Relaxed structures: ScAlCO

In ScAlCO, every Al atom was replaced by Ga or In. Each began in the structure of ScAlCO, and the atoms and the lattice relaxed within its symmetry.

ScAlCO (P63mc), relaxed in LDA (GPAW):
{"group": "P6_3mc", "cell": {"a": 3.206, "c": 10.058}, "sites": [["Al", "2a", 0, 0, 0.2162], ["C", "2b", "1/3", "2/3", 0.6369], ["O", "2a", 0, 0, 0.3949], ["Sc", "2b", "1/3", "2/3", 0.9999]]}

ScAlCO (P63mc), relaxed in MS0 (VASP):
{"group": "P6_3mc", "cell": {"a": 3.256, "c": 10.194}, "sites": [["Al", "2a", 0, 0, 0.2164], ["C", "2b", "1/3", "2/3", 0.639], ["O", "2a", 0, 0, 0.3929], ["Sc", "2b", "1/3", "2/3", 0.9997]]}

ScGaCO (P63mc), relaxed in PBEsol (Quantum ESPRESSO):
{"group": "P6_3mc", "cell": {"a": 3.267, "c": 10.205}, "sites": [["C", "2b", "1/3", "2/3", 0.6365], ["Ga", "2a", 0, 0, 0.2117], ["O", "2a", 0, 0, 0.4001], ["Sc", "2b", "1/3", "2/3", 0.9996]]}

ScGaCO (P63mc), relaxed in LDA (GPAW):
{"group": "P6_3mc", "cell": {"a": 3.254, "c": 10.162}, "sites": [["C", "2b", "1/3", "2/3", 0.6348], ["Ga", "2a", 0, 0, 0.2115], ["O", "2a", 0, 0, 0.4024], ["Sc", "2b", "1/3", "2/3", 0.9992]]}

ScGaCO (P63mc), relaxed in MS0 (VASP):
{"group": "P6_3mc", "cell": {"a": 3.285, "c": 10.285}, "sites": [["C", "2b", "1/3", "2/3", 0.6378], ["Ga", "2a", 0, 0, 0.2121], ["O", "2a", 0, 0, 0.3986], ["Sc", "2b", "1/3", "2/3", 0.9994]]}

ScInCO (P63mc), relaxed in PBEsol (Quantum ESPRESSO):
{"group": "P6_3mc", "cell": {"a": 3.396, "c": 10.914}, "sites": [["C", "2b", "1/3", "2/3", 0.6212], ["In", "2a", 0, 0, 0.2155], ["O", "2a", 0, 0, 0.4105], ["Sc", "2b", "1/3", "2/3", 0.0007]]}

ScInCO (P63mc), relaxed in LDA (GPAW):
{"group": "P6_3mc", "cell": {"a": 3.364, "c": 10.785}, "sites": [["C", "2b", "1/3", "2/3", 0.6214], ["In", "2a", 0, 0, 0.2153], ["O", "2a", 0, 0, 0.4107], ["Sc", "2b", "1/3", "2/3", 0.0006]]}

ScInCO (P63mc), relaxed in MS0 (VASP):
{"group": "P6_3mc", "cell": {"a": 3.423, "c": 11.04}, "sites": [["C", "2b", "1/3", "2/3", 0.6211], ["In", "2a", 0, 0, 0.2156], ["O", "2a", 0, 0, 0.4104], ["Sc", "2b", "1/3", "2/3", 0.0008]]}

ScGaCO (P63mc), held on the lattice of ScAlCO, relaxed in r2SCAN (VASP):
{"group": "P6_3mc", "cell": {"a": 3.248, "c": 10.193}, "sites": [["C", "2b", "1/3", "2/3", 0.6373], ["Ga", "2a", 0, 0, 0.2122], ["O", "2a", 0, 0, 0.3989], ["Sc", "2b", "1/3", "2/3", 0.9996]]}

ScGaCO (P63mc), held on the lattice of ScAlCO, relaxed in PBEsol (Quantum ESPRESSO):
{"group": "P6_3mc", "cell": {"a": 3.233, "c": 10.147}, "sites": [["C", "2b", "1/3", "2/3", 0.6362], ["Ga", "2a", 0, 0, 0.212], ["O", "2a", 0, 0, 0.3997], ["Sc", "2b", "1/3", "2/3", 0]]}

ScGaCO (P63mc), held on the lattice of ScAlCO, relaxed in LDA (GPAW):
{"group": "P6_3mc", "cell": {"a": 3.206, "c": 10.058}, "sites": [["C", "2b", "1/3", "2/3", 0.6343], ["Ga", "2a", 0, 0, 0.2119], ["O", "2a", 0, 0, 0.4021], ["Sc", "2b", "1/3", "2/3", 0.9997]]}

ScGaCO (P63mc), held on the lattice of ScAlCO, relaxed in MS0 (VASP):
{"group": "P6_3mc", "cell": {"a": 3.256, "c": 10.194}, "sites": [["C", "2b", "1/3", "2/3", 0.6379], ["Ga", "2a", 0, 0, 0.2119], ["O", "2a", 0, 0, 0.3984], ["Sc", "2b", "1/3", "2/3", 0.9998]]}
